Relaxed structures: CdZn5S6

In CdZn5S6, every S atom was replaced by Se or Te. Each began in the structure of CdZn5S6, and the atoms and the lattice relaxed within its symmetry.

CdZn5Se6 (P3m1), relaxed in LDA:
{"group": "P3m1", "cell": {"a": 3.971, "c": 19.718}, "sites": [["Cd", "1b", "1/3", "2/3", 0.3376], ["Se", "1b", "1/3", "2/3", 0.1196], ["Se", "1b", "1/3", "2/3", 0.4686], ["Se", "1b", "1/3", "2/3", 0.7941], ["Se", "1c", "2/3", "1/3", 0.2814], ["Se", "1c", "2/3", "1/3", 0.6313], ["Se", "1c", "2/3", "1/3", 0.9568], ["Zn", "1b", "1/3", "2/3", 0.6716], ["Zn", "1b", "1/3", "2/3", 0.9971], ["Zn", "1c", "2/3", "1/3", 0.1595], ["Zn", "1c", "2/3", "1/3", 0.5088], ["Zn", "1c", "2/3", "1/3", 0.8343]]}

CdZn5Te6 (P3m1), relaxed in LDA:
{"group": "P3m1", "cell": {"a": 4.27, "c": 21.194}, "sites": [["Cd", "1b", "1/3", "2/3", 0.3373], ["Te", "1b", "1/3", "2/3", 0.1205], ["Te", "1b", "1/3", "2/3", 0.4672], ["Te", "1b", "1/3", "2/3", 0.7938], ["Te", "1c", "2/3", "1/3", 0.2831], ["Te", "1c", "2/3", "1/3", 0.6304], ["Te", "1c", "2/3", "1/3", 0.9571], ["Zn", "1b", "1/3", "2/3", 0.671], ["Zn", "1b", "1/3", "2/3", 0.9977], ["Zn", "1c", "2/3", "1/3", 0.1607], ["Zn", "1c", "2/3", "1/3", 0.5075], ["Zn", "1c", "2/3", "1/3", 0.8343]]}

CdZn5Se6 (P3m1), held on the lattice of CdZn5S6, relaxed in LDA:
{"group": "P3m1", "cell": {"a": 3.782, "c": 18.788}, "sites": [["Cd", "1b", "1/3", "2/3", 0.3396], ["Se", "1b", "1/3", "2/3", 0.119], ["Se", "1b", "1/3", "2/3", 0.4697], ["Se", "1b", "1/3", "2/3", 0.7942], ["Se", "1c", "2/3", "1/3", 0.2799], ["Se", "1c", "2/3", "1/3", 0.6318], ["Se", "1c", "2/3", "1/3", 0.9565], ["Zn", "1b", "1/3", "2/3", 0.6718], ["Zn", "1b", "1/3", "2/3", 0.9965], ["Zn", "1c", "2/3", "1/3", 0.1582], ["Zn", "1c", "2/3", "1/3", 0.5093], ["Zn", "1c", "2/3", "1/3", 0.8341]]}
